Relaxed structures: InGaO3

Biaxial strain was applied to InGaO3 in the (10-10) plane. Positive strain is tensile. The atoms and the rest of the lattice relaxed, so that the only stress is the imposed one.

InGaO3 (R32), -1.5% biaxial strain in the (10-10) plane, relaxed in PBEsol (VASP):
{"group": "C2", "cell": {"a": 9.281, "b": 5.204, "c": 5.507, "beta": 123.94}, "sites": [["Ga", "4c", 0.1074, 0.5005, 0.8181], ["In", "4c", 0.1104, 0.998, 0.327], ["O", "2a", 0, 0.6763, 0], ["O", "2b", 0, 0.7793, 0.5], ["O", "4c", 0.1385, 0.362, 0.5008], ["O", "4c", 0.162, 0.1617, 0.0012]]}

InGaO3 (R32), +1.5% biaxial strain in the (10-10) plane, relaxed in PBEsol (VASP):
{"group": "C2", "cell": {"a": 9.033, "b": 5.363, "c": 5.6, "beta": 122.78}, "sites": [["Ga", "4c", 0.1033, 0.4998, 0.8142], ["In", "4c", 0.1058, 0.0018, 0.3214], ["O", "2a", 0, 0.6766, 0], ["O", "2b", 0, 0.7765, 0.5], ["O", "4c", 0.1391, 0.3605, 0.4988], ["O", "4c", 0.1616, 0.1614, 0.9992]]}

InGaO3 (R32), +3% biaxial strain in the (10-10) plane, relaxed in PBEsol (VASP):
{"group": "C2", "cell": {"a": 8.923, "b": 5.442, "c": 5.654, "beta": 122.32}, "sites": [["Ga", "4c", 0.1012, 0.5001, 0.8124], ["In", "4c", 0.1037, 0.0034, 0.3191], ["O", "2a", 0, 0.6761, 0], ["O", "2b", 0, 0.7758, 0.5], ["O", "4c", 0.1393, 0.36, 0.4971], ["O", "4c", 0.1617, 0.1605, 0.9989]]}

InGaO3 (R32), +3% biaxial strain in the (10-10) plane, other dimensions held, relaxed in PBEsol (VASP):
{"group": "C2", "cell": {"a": 9.152, "b": 5.442, "c": 5.669, "beta": 122.56}, "sites": [["Ga", "4c", 0.1027, 0.5001, 0.8129], ["In", "4c", 0.1057, 0.0022, 0.3206], ["O", "2a", 0, 0.6759, 0], ["O", "2b", 0, 0.7776, 0.5], ["O", "4c", 0.1393, 0.3609, 0.4989], ["O", "4c", 0.1612, 0.16, 0.9992]]}
